Relaxed structures: Ni

Films of Ni with (111) faces were cut to different thicknesses. Each has the bulk's composition, and bare surfaces. The in-plane lattice was held at the bulk's, and all atoms relaxed.

The (111) surface of Ni (Fm-3m), 4.0 Å film, spin-polarized, relaxed in LDA (Quantum ESPRESSO):
2
Lattice="2.4202 0 0 -1.2101 2.0959 0 0 0 14.9765" pbc="T T F"
Ni 0 1.397 6.525
Ni 1.21 0.699 8.452

The (111) surface of Ni (Fm-3m), 7.9 Å film, spin-polarized, relaxed in LDA (Quantum ESPRESSO):
4
Lattice="2.4202 0 0 -1.2101 2.0959 0 0 0 18.9295" pbc="T T F"
Ni 0 1.397 6.525
Ni 1.21 0.699 8.48
Ni 0 0 10.45
Ni 0 1.397 12.405
